Relaxed structures: CaMg6Y2

One point defect at a time was put into CaMg6Y2: Mg vacancy; Ca vacancy; Mg interstitial. The perfect cell has 54 atoms. Its lattice was held, and the atoms relaxed.

CaMg6Y2 (P-31m), relaxed in r2SCAN:
{"group": "P-31m", "cell": {"a": 9.043, "c": 3.465}, "sites": [["Ca", "1a", 0, 0, 0], ["Mg", "6k", 0, 0.3371, 0.4996], ["Y", "2c", "1/3", "2/3", 0]]}

CaMg6Y2 (P-31m), relaxed in PBEsol:
{"group": "P-31m", "cell": {"a": 9.032, "c": 3.337}, "sites": [["Ca", "1a", 0, 0, 0], ["Mg", "6k", 0, 0.3367, 0.4997], ["Y", "2c", "1/3", "2/3", 0]]}

A neutral Mg vacancy in CaMg6Y2 (P-31m), 54-atom cell, relaxed in r2SCAN:
53
Lattice="4.5214 -7.8313 -6.93 -9.0428 0 -6.93 4.5214 7.8313 -6.93" pbc="T T T"
Ca 0.074 0 -17.325
Mg -2.995 -5.189 -15.607
Mg -1.517 -2.631 -15.614
Mg 1.527 -2.642 -15.573
Mg -3.039 0 -15.622
Mg 6.01 0 -15.559
Mg -1.517 2.631 -15.614
Mg 1.527 2.642 -15.573
Mg -2.995 5.189 -15.607
Mg 3.06 0 -15.49
Y -0.015 -5.204 -13.883
Y -4.51 -2.61 -13.87
Ca -0.01 0 -13.862
Y -4.51 2.61 -13.87
Y -0.015 5.204 -13.883
Mg -2.982 -5.183 -12.127
Mg -1.514 -2.639 -12.129
Mg 1.524 -2.639 -12.131
Mg -3.056 0 -12.121
Mg 3.064 0 -12.091
Mg 6.021 0 -12.129
Mg -1.514 2.639 -12.129
Mg 1.524 2.639 -12.131
Mg -2.982 5.183 -12.127
Y -0.011 -5.211 -10.37
Y -4.514 -2.616 -10.393
Y 4.523 -2.627 -10.394
Ca -0.003 0 -10.392
Y -4.514 2.616 -10.393
Y 4.523 2.627 -10.394
Y -0.011 5.211 -10.37
Mg -5.99 0 -8.766
Mg 2.999 -5.193 -8.655
Mg -1.521 -2.639 -8.654
Mg 1.529 -2.637 -8.663
Mg -3.043 0 -8.665
Mg 3.057 0 -8.661
Mg -1.521 2.639 -8.654
Mg 1.529 2.637 -8.663
Mg 2.999 5.193 -8.655
Y 0.001 -5.208 -6.925
Ca -8.976 0 -6.934
Ca -0.022 0 -6.93
Y 0.001 5.208 -6.925
Mg 3.013 -5.202 -5.205
Mg -1.564 -2.625 -5.195
Mg 1.518 -2.635 -5.189
Mg -3.224 0 -5.201
Mg 3.042 0 -5.233
Mg -1.564 2.625 -5.195
Mg 1.518 2.635 -5.189
Mg 3.013 5.202 -5.205
Ca -0.034 0 -3.464

A neutral Mg vacancy in CaMg6Y2 (P-31m), 54-atom cell, relaxed in PBEsol:
53
Lattice="4.5159 -7.8218 -6.6743 -9.0319 0 -6.6743 4.5159 7.8218 -6.6743" pbc="T T T"
Ca 0.024 0 -16.691
Mg 3.056 0 -15.095
Mg -2.993 -5.186 -15.014
Mg -1.516 -2.623 -15.03
Mg 1.527 -2.632 -15.026
Mg -3.036 0 -15.021
Mg 6.003 0 -15.024
Mg -1.516 2.623 -15.03
Mg 1.527 2.632 -15.026
Mg -2.993 5.186 -15.014
Y 0.005 -5.167 -13.366
Ca 0.015 0 -13.358
Y 0.005 5.167 -13.366
Y -4.508 -2.611 -13.345
Y -4.508 2.611 -13.345
Mg -2.948 -5.23 -11.68
Mg -1.518 -2.633 -11.68
Mg 1.526 -2.628 -11.679
Mg -3.04 0 -11.678
Mg 3.053 0 -11.67
Mg 6.008 0 -11.679
Mg -1.518 2.633 -11.68
Mg 1.526 2.628 -11.679
Mg -2.948 5.23 -11.68
Y 0.007 -5.172 -9.998
Y -4.515 -2.606 -10.001
Y 4.517 -2.613 -10.011
Ca 0 0 -10.008
Y -4.515 2.606 -10.001
Y 4.517 2.613 -10.011
Y 0.007 5.172 -9.998
Mg 2.999 -5.186 -8.343
Mg -1.517 -2.631 -8.338
Mg 1.527 -2.627 -8.332
Mg -5.982 0 -8.281
Mg -3.036 0 -8.326
Mg 3.049 0 -8.334
Mg -1.517 2.631 -8.338
Mg 1.527 2.627 -8.332
Mg 2.999 5.186 -8.343
Y -0.002 -5.219 -6.685
Ca -9.015 0 -6.677
Ca -0.029 0 -6.665
Y -0.002 5.219 -6.685
Mg 3.015 -5.195 -5.012
Mg -1.556 -2.615 -5.004
Mg 1.51 -2.637 -5.001
Mg -3.282 0 -5.007
Mg 3.035 0 -5.012
Mg -1.556 2.615 -5.004
Mg 1.51 2.637 -5.001
Mg 3.015 5.195 -5.012
Ca -0.017 0 -3.331

A neutral Ca vacancy in CaMg6Y2 (P-31m), 54-atom cell, relaxed in r2SCAN:
{"group": "R-3m", "cell": {"a": 15.663, "c": 20.79}, "sites": [["Ca", "3b", 0, 0, 0.5], ["Ca", "6c", 0, 0, 0.1536], ["Ca", "6c", 0, 0, 0.3296], ["Mg", "18h", 0.1054, 0.5527, 0.5873], ["Mg", "18h", 0.106, 0.553, 0.7461], ["Mg", "18h", 0.1088, 0.5544, 0.0844], ["Mg", "18h", 0.1099, 0.555, 0.251], ["Mg", "18h", 0.1099, 0.555, 0.9127], ["Mg", "18h", 0.111, 0.5555, 0.4196], ["Y", "18f", 0, 0.3371, 0], ["Y", "18g", 0, 0.3342, 0.5]]}

A neutral Ca vacancy in CaMg6Y2 (P-31m), 54-atom cell, relaxed in PBEsol:
{"group": "R-3m", "cell": {"a": 15.644, "c": 20.023}, "sites": [["Ca", "3b", 0, 0, 0.5], ["Ca", "6c", 0, 0, 0.1497], ["Ca", "6c", 0, 0, 0.328], ["Mg", "18h", 0.1049, 0.5525, 0.5866], ["Mg", "18h", 0.1059, 0.5529, 0.7465], ["Mg", "18h", 0.109, 0.5545, 0.0834], ["Mg", "18h", 0.1101, 0.555, 0.9126], ["Mg", "18h", 0.1104, 0.5552, 0.2517], ["Mg", "18h", 0.111, 0.222, 0.7538], ["Y", "18f", 0, 0.3361, 0], ["Y", "18g", 0, 0.3335, 0.5]]}

A neutral Mg interstitial in CaMg6Y2 (P-31m), 54-atom cell, relaxed in r2SCAN:
55
Lattice="4.5214 -7.8313 -6.93 -9.0428 0 -6.93 4.5214 7.8313 -6.93" pbc="T T T"
Ca -0.048 -0.101 -17.346
Mg -1.597 -2.784 -15.681
Mg 3.034 0.09 -15.714
Mg -1.424 2.664 -15.714
Mg 1.552 -2.625 -15.618
Mg -3.033 0.023 -15.618
Mg 6.007 0.035 -15.615
Mg -2.958 5.211 -15.615
Mg 1.545 2.659 -15.531
Mg -2.998 -5.21 -14.59
Y 4.453 -2.415 -13.903
Ca -0.017 -0.047 -13.91
Y -4.303 2.64 -13.903
Mg 1.546 2.659 -12.365
Mg -1.552 -2.706 -12.277
Mg 6.008 0.024 -12.156
Mg -2.968 5.206 -12.156
Mg 1.562 -2.622 -12.138
Mg -3.037 0.033 -12.138
Mg 3.028 0.109 -12.103
Mg -1.404 2.668 -12.103
Mg -2.982 -5.182 -11.666
Y 4.651 2.642 -10.475
Y -0.022 5.34 -10.475
Y 0.133 -5.181 -10.398
Y -4.538 -2.484 -10.398
Y 4.445 -2.397 -10.376
Ca -0.037 -0.082 -10.446
Y -4.283 2.642 -10.376
Mg 1.537 2.644 -9.339
Mg -1.533 -2.674 -8.765
Mg 3.172 -5.166 -8.749
Mg 1.57 -2.622 -8.661
Mg -3.04 0.039 -8.66
Mg -6.044 0.155 -8.749
Mg 3.008 0.15 -8.542
Mg -1.358 2.671 -8.542
Mg 2.937 5.07 -8.54
Y 0.089 -5.189 -6.986
Y -4.522 -2.526 -6.986
Ca -0.082 -0.16 -6.952
Y 4.475 -2.433 -6.895
Y -4.329 2.65 -6.895
Ca 4.437 7.668 -6.917
Mg 1.526 2.625 -6.455
Mg 3.119 -5.17 -5.355
Mg -6.021 0.107 -5.355
Mg -1.546 -2.695 -5.172
Mg 1.571 -2.617 -5.205
Mg -3.037 0.042 -5.205
Mg 2.992 0.18 -5.152
Mg -1.325 2.672 -5.152
Mg 2.909 5.02 -5.151
Mg 1.519 2.614 -3.596
Ca -0.101 -0.193 -3.45

A neutral Mg interstitial in CaMg6Y2 (P-31m), 54-atom cell, relaxed in PBEsol:
55
Lattice="4.5159 -7.8218 -6.6743 -9.0319 0 -6.6743 4.5159 7.8218 -6.6743" pbc="T T T"
Ca -0.043 -0.093 -16.699
Mg -1.587 -2.767 -15.094
Mg 3.027 0.089 -15.115
Mg -1.421 2.657 -15.115
Mg 1.541 -2.62 -15.042
Mg -3.024 0.016 -15.042
Mg 6.008 0.03 -15.04
Mg -2.963 5.209 -15.04
Mg 1.544 2.657 -14.926
Mg -2.993 -5.202 -14.009
Y 4.451 -2.431 -13.397
Ca -0.018 -0.049 -13.39
Y -4.315 2.63 -13.397
Mg 1.543 2.655 -11.949
Mg -1.547 -2.697 -11.814
Mg 1.556 -2.617 -11.693
Mg -3.029 0.03 -11.693
Mg 6.008 0.016 -11.71
Mg 3.024 0.104 -11.659
Mg -1.407 2.662 -11.659
Mg -2.975 5.202 -11.71
Mg -2.977 -5.175 -11.175
Ca -0.036 -0.08 -10.062
Y 4.649 2.634 -10.088
Y -0.028 5.335 -10.088
Y 0.132 -5.179 -10.007
Y -4.536 -2.484 -10.007
Y 4.444 -2.416 -10.001
Y -4.299 2.632 -10.001
Mg 1.534 2.64 -9.053
Mg 3.163 -5.162 -8.416
Mg -1.528 -2.664 -8.433
Mg -6.037 0.149 -8.416
Mg 1.566 -2.614 -8.346
Mg -3.031 0.04 -8.346
Mg 3.006 0.141 -8.253
Mg -1.366 2.665 -8.253
Mg 2.941 5.077 -8.243
Y 0.098 -5.183 -6.723
Y -4.522 -2.515 -6.723
Ca -0.074 -0.145 -6.702
Ca 4.441 7.675 -6.663
Y 4.468 -2.443 -6.64
Y -4.334 2.639 -6.64
Mg 1.524 2.622 -6.245
Mg 3.117 -5.167 -5.139
Mg -6.018 0.107 -5.139
Mg -1.54 -2.685 -4.975
Mg 1.564 -2.609 -5.015
Mg -3.026 0.041 -5.015
Mg 2.991 0.168 -4.974
Mg -1.334 2.666 -4.974
Mg 2.915 5.031 -4.97
Mg 1.519 2.614 -3.457
Ca -0.087 -0.169 -3.331
